Crystal record: GaAl6N3As4 (C2/m)

This crystal was built from GaAl6P3As4 (C2/m; itself made from AlAs by substitution) by replacing P by N.

PBEsol: plane-wave DFT, gave the structure
HSE06: hybrid DFT, relaxed for itself
PET-OMat-S: machine-learned potential, relaxed for itself

Computing times, on virtual CPUs of a shared AMD EPYC server
Method | k-points | One run
PBEsol | 9×9×3 | 80 s on 1 CPU
r2SCAN | 9×9×3 | 70 s on 1 CPU
HSE06 | 9×9×3 | 94 s on 8 CPUs
PET-OMat-S | n/a | under 1 s on 1 CPU
One run is the wall time to compute the 14-atom cell from scratch, at fixed geometry with those k-points, plus any analysis of its bands, orbitals and charges, which differs between methods.

An atom moved by 1.2 Å as the cell relaxed, so its bonds may not be those that it was built with. The cell's proportions changed by 32% as it relaxed. PBEsol: This metal's shear constants change too much with the k-mesh or smearing to give. HSE06 tends to make a metal's bands too wide and its moments too large, so a GGA is often nearer to measurement. The density of states is a broadened average over interpolated bands, and can be 20% or more from the value at the Fermi level itself.

The crystal is monoclinic (C2/m). Its primitive cell in POSCAR format:
GaAl6N3As4
1.0
6.562 -1.5931 0.7991
6.562 1.5931 0.7991
0.2212 0 10.2216
Al N Ga As
6 3 1 4
Direct
0.5599 0.5599 0.7955
0.1029 0.1029 0.0071
0.7493 0.7493 0.3088
0.2507 0.2507 0.6912
0.8971 0.8971 0.9929
0.44 0.44 0.2045
0.1371 0.1371 0.8258
0.8629 0.8629 0.1742
0.5 0.5 0
0 0 0.5
0.6447 0.6447 0.5491
0.3553 0.3553 0.4509
0.8904 0.8904 0.7563
0.1096 0.1096 0.2437

Property | PBEsol | HSE06 | PET-OMat-S
Formation energy (eV/atom) | −0.442 | −0.438 | −0.423
Volume per atom (Å³) | 15.22 | 15.51 | 15.92
Bulk modulus (GPa) | 90 | n/a | 76
Density of states within 0.4 eV of E_F (states/eV per atom) | 0.21 | 0.14 | n/a

It has no band gap in PBEsol, and the states at the Fermi level are mainly As p and Al p. It has none in HSE06 either.

At 0 K, PBEsol finds no imaginary vibration at the zone centre, though r2SCAN in a DFT program finds it unstable, with imaginary vibration at the zone centre (down to 39i cm⁻¹).